Relaxed structures: Fe2PtNi

Films of Fe2PtNi with (10-10) faces were cut to different thicknesses. Each has the bulk's composition, and bare surfaces. Indices refer to the conventional cell of the ordered crystal (R-3m). The in-plane lattice was held at the bulk's, and all atoms relaxed.

The (10-10) surface of Fe2PtNi (R-3m), 4.5 Å film, spin-polarized, relaxed in PBEsol:
24
Lattice="25.0808 0 0 0 2.6111 0 0 0 16.7687" pbc="T T F"
Pt 21.249 1.306 6.209
Ni 8.458 1.306 6.699
Fe 1.904 1.306 6.849
Fe 10.419 0 7.132
Pt 4.104 0 7.207
Fe 15.106 1.306 7.213
Pt 12.596 1.306 7.429
Ni 17.208 0 7.488
Fe 22.905 0 7.576
Fe 19.314 1.306 7.663
Fe 6.328 1.306 7.934
Ni 24.975 1.306 8.078
Ni 8.466 0 8.69
Fe 2.032 0 8.834
Fe 14.127 0 9.106
Fe 10.536 1.306 9.192
Pt 20.845 0 9.34
Ni 16.233 1.306 9.281
Fe 18.335 0 9.555
Pt 4.256 1.306 9.561
Fe 23.022 1.306 9.637
Fe 6.457 0 9.92
Ni 24.983 0 10.069
Pt 12.192 0 10.56

The (10-10) surface of Fe2PtNi (R-3m), 5.3 Å film, spin-polarized, relaxed in PBEsol:
28
Lattice="25.0808 0 0 0 2.6111 0 0 0 17.5225" pbc="T T F"
Pt 21.179 1.306 6.43
Fe 2.011 1.306 6.737
Fe 14.855 1.306 6.734
Ni 8.39 1.306 6.76
Pt 4.178 0 7.345
Fe 10.328 0 7.317
Ni 16.793 0 7.455
Fe 23.158 0 7.461
Pt 12.504 1.306 7.725
Fe 18.787 1.306 7.878
Ni 0.047 1.306 8.045
Fe 6.319 1.306 8.067
Fe 14.647 0 8.729
Fe 2.074 0 8.793
Ni 8.36 0 8.761
Pt 20.901 0 8.761
Fe 10.402 1.306 9.456
Ni 16.674 1.306 9.478
Fe 23.014 1.306 9.644
Pt 4.217 1.306 9.797
Fe 18.643 0 10.062
Ni 25.008 0 10.067
Fe 6.393 0 10.205
Pt 12.542 0 10.177
Fe 1.866 1.306 10.788
Ni 8.331 1.306 10.763
Fe 14.71 1.306 10.785
Pt 20.623 1.306 11.093

The (10-10) surface of Fe2PtNi (R-3m), 6.0 Å film, spin-polarized, relaxed in PBEsol:
32
Lattice="25.0808 0 0 0 2.6111 0 0 0 18.2762" pbc="T T F"
Pt 21.526 1.306 6.095
Fe 14.703 1.306 6.715
Fe 2.106 1.306 6.87
Ni 8.37 1.306 6.925
Fe 23.342 0 7.243
Ni 16.665 0 7.304
Fe 10.308 0 7.389
Pt 4.242 0 7.52
Fe 18.649 1.306 7.814
Pt 12.474 1.306 7.883
Ni 0.132 1.306 8.117
Pt 20.834 0 8.334
Fe 6.357 1.306 8.316
Fe 14.657 0 8.732
Fe 2.09 0 8.929
Ni 8.366 0 8.941
Ni 16.715 1.306 9.335
Fe 22.99 1.306 9.347
Fe 10.424 1.306 9.544
Pt 4.247 1.306 9.942
Fe 18.724 0 9.96
Ni 24.949 0 10.159
Pt 12.607 0 10.393
Fe 6.432 0 10.462
Pt 20.839 1.306 10.757
Fe 14.773 1.306 10.887
Fe 1.739 1.306 11.033
Ni 8.416 1.306 10.972
Ni 16.711 0 11.351
Fe 22.974 0 11.406
Fe 10.378 0 11.561
Pt 3.555 0 12.181

The (10-10) surface of Fe2PtNi (R-3m), 6.8 Å film, spin-polarized, relaxed in PBEsol:
36
Lattice="25.0808 0 0 0 2.6111 0 0 0 19.03" pbc="T T F"
Fe 2.249 1.306 6.509
Fe 15.146 1.306 6.676
Fe 10.637 0 6.804
Pt 21.282 1.306 6.837
Pt 4.396 0 7.157
Ni 8.684 1.306 7.235
Ni 17.009 0 7.526
Pt 12.75 1.306 7.451
Ni 0.204 1.306 7.727
Fe 23.251 0 7.9
Fe 18.945 1.306 8.134
Fe 6.468 1.306 8.175
Fe 2.131 0 8.534
Fe 14.781 0 8.674
Fe 10.388 1.306 8.921
Pt 20.968 0 9.191
Ni 8.326 0 9.258
Pt 4.18 1.306 9.515
Ni 16.721 1.306 9.515
Ni 0.035 0 9.772
Pt 12.474 0 9.839
Fe 23.053 1.306 10.109
Fe 18.66 0 10.356
Fe 6.229 0 10.496
Fe 1.892 1.306 10.855
Fe 14.496 1.306 10.896
Fe 10.19 0 11.13
Ni 8.156 1.306 11.303
Ni 16.432 0 11.504
Pt 20.691 1.306 11.579
Ni 24.757 1.306 11.795
Pt 3.964 0 11.873
Fe 22.805 0 12.226
Pt 12.159 1.306 12.193
Fe 18.295 1.306 12.354
Fe 6.111 1.306 12.521
